Relaxed structures: RbBaHgBi

One point defect at a time was put into RbBaHgBi: Ba-on-Rb antisite; Hg-on-Ba antisite. The perfect cell has 32 atoms. Its lattice was held, and the atoms relaxed.

RbBaHgBi (F-43m), relaxed in SOGGA11 (VASP):
{"group": "F-43m", "cell": {"a": 9.051}, "sites": [["Ba", "4b", 0, 0, 0.5], ["Bi", "4c", 0.25, 0.25, 0.25], ["Hg", "4d", 0.25, 0.25, 0.75], ["Rb", "4a", 0, 0, 0]]}

RbBaHgBi (F-43m), relaxed in AM05 (SIESTA):
{"group": "F-43m", "cell": {"a": 8.392}, "sites": [["Ba", "4b", 0, 0, 0.5], ["Bi", "4c", 0.25, 0.25, 0.25], ["Hg", "4d", 0.25, 0.25, 0.75], ["Rb", "4a", 0, 0, 0]]}

A neutral Ba-on-Rb antisite in RbBaHgBi (F-43m), 32-atom cell, relaxed in r2SCAN (VASP):
{"group": "F-43m", "cell": {"a": 17.1}, "sites": [["Ba", "4a", 0, 0, 0], ["Ba", "4c", 0.25, 0.25, 0.25], ["Ba", "4d", 0.25, 0.25, 0.75], ["Ba", "24f", 0, 0, 0.2536], ["Bi", "16e", 0.1217, 0.1217, 0.8783], ["Bi", "16e", 0.1247, 0.1247, 0.3753], ["Hg", "16e", 0.1239, 0.1239, 0.1239], ["Hg", "16e", 0.1246, 0.1246, 0.6246], ["Rb", "4b", 0, 0, 0.5], ["Rb", "24g", 0.0001, 0.25, 0.25]]}

A neutral Ba-on-Rb antisite in RbBaHgBi (F-43m), 32-atom cell, relaxed in PBEsol (Quantum ESPRESSO):
{"group": "F-43m", "cell": {"a": 16.814}, "sites": [["Ba", "4a", 0, 0, 0], ["Ba", "4c", 0.25, 0.25, 0.25], ["Ba", "4d", 0.25, 0.25, 0.75], ["Ba", "24f", 0, 0, 0.2534], ["Bi", "16e", 0.1221, 0.1221, 0.8779], ["Bi", "16e", 0.1248, 0.1248, 0.3752], ["Hg", "16e", 0.1233, 0.1233, 0.1233], ["Hg", "16e", 0.1242, 0.1242, 0.6242], ["Rb", "4b", 0, 0, 0.5], ["Rb", "24g", 0, 0.25, 0.75]]}

A neutral Ba-on-Rb antisite in RbBaHgBi (F-43m), 32-atom cell, relaxed in SOGGA11 (VASP):
{"group": "F-43m", "cell": {"a": 18.102}, "sites": [["Ba", "4a", 0, 0, 0], ["Ba", "4c", 0.25, 0.25, 0.25], ["Ba", "4d", 0.25, 0.25, 0.75], ["Ba", "24f", 0, 0, 0.2526], ["Bi", "16e", 0.118, 0.118, 0.882], ["Bi", "16e", 0.1237, 0.1237, 0.3763], ["Hg", "16e", 0.1207, 0.1207, 0.1207], ["Hg", "16e", 0.1244, 0.1244, 0.6244], ["Rb", "4b", 0, 0, 0.5], ["Rb", "24g", 0.0012, 0.25, 0.25]]}

A neutral Ba-on-Rb antisite in RbBaHgBi (F-43m), 32-atom cell, relaxed in AM05 (SIESTA):
{"group": "F-43m", "cell": {"a": 16.784}, "sites": [["Ba", "4a", 0, 0, 0], ["Ba", "4c", 0.25, 0.25, 0.25], ["Ba", "4d", 0.25, 0.25, 0.75], ["Ba", "24f", 0, 0, 0.2531], ["Bi", "16e", 0.1221, 0.1221, 0.8779], ["Bi", "16e", 0.1248, 0.1248, 0.3752], ["Hg", "16e", 0.1234, 0.1234, 0.1234], ["Hg", "16e", 0.1245, 0.1245, 0.6245], ["Rb", "4b", 0, 0, 0.5], ["Rb", "24g", 0.0001, 0.25, 0.75]]}

A neutral Hg-on-Ba antisite in RbBaHgBi (F-43m), 32-atom cell, relaxed in r2SCAN (VASP):
{"group": "F-43m", "cell": {"a": 17.1}, "sites": [["Ba", "4c", 0.25, 0.25, 0.25], ["Ba", "24f", 0, 0, 0.256], ["Bi", "16e", 0.1268, 0.1268, 0.3732], ["Bi", "16e", 0.1273, 0.1273, 0.8727], ["Hg", "4d", 0.25, 0.25, 0.75], ["Hg", "16e", 0.125, 0.125, 0.125], ["Hg", "16e", 0.1378, 0.1378, 0.6378], ["Rb", "4a", 0, 0, 0], ["Rb", "4b", 0, 0, 0.5], ["Rb", "24g", 0.0028, 0.25, 0.75]]}

A neutral Hg-on-Ba antisite in RbBaHgBi (F-43m), 32-atom cell, relaxed in PBEsol (Quantum ESPRESSO):
{"group": "F-43m", "cell": {"a": 16.814}, "sites": [["Ba", "4c", 0.25, 0.25, 0.25], ["Ba", "24f", 0, 0, 0.256], ["Bi", "16e", 0.1272, 0.1272, 0.3728], ["Bi", "16e", 0.1301, 0.1301, 0.8699], ["Hg", "4d", 0.25, 0.25, 0.75], ["Hg", "16e", 0.1256, 0.1256, 0.1256], ["Hg", "16e", 0.14, 0.14, 0.64], ["Rb", "4a", 0, 0, 0], ["Rb", "4b", 0, 0, 0.5], ["Rb", "24g", 0.0014, 0.25, 0.75]]}

A neutral Hg-on-Ba antisite in RbBaHgBi (F-43m), 32-atom cell, relaxed in SOGGA11 (VASP):
{"group": "F-43m", "cell": {"a": 18.102}, "sites": [["Ba", "4c", 0.25, 0.25, 0.25], ["Ba", "24f", 0, 0, 0.2615], ["Bi", "16e", 0.1261, 0.1261, 0.3739], ["Bi", "16e", 0.1292, 0.1292, 0.8708], ["Hg", "4d", 0.25, 0.25, 0.75], ["Hg", "16e", 0.1244, 0.1244, 0.1244], ["Hg", "16e", 0.1424, 0.1424, 0.6424], ["Rb", "4a", 0, 0, 0], ["Rb", "4b", 0, 0, 0.5], ["Rb", "24g", 0.0012, 0.25, 0.75]]}

A neutral Hg-on-Ba antisite in RbBaHgBi (F-43m), 32-atom cell, relaxed in AM05 (SIESTA):
{"group": "F-43m", "cell": {"a": 16.784}, "sites": [["Ba", "4c", 0.25, 0.25, 0.25], ["Ba", "24f", 0, 0, 0.2559], ["Bi", "16e", 0.1274, 0.1274, 0.3726], ["Bi", "16e", 0.1295, 0.1295, 0.8705], ["Hg", "4d", 0.25, 0.25, 0.75], ["Hg", "16e", 0.1254, 0.1254, 0.1254], ["Hg", "16e", 0.1391, 0.1391, 0.6391], ["Rb", "4a", 0, 0, 0], ["Rb", "4b", 0, 0, 0.5], ["Rb", "24g", 0.0015, 0.25, 0.75]]}
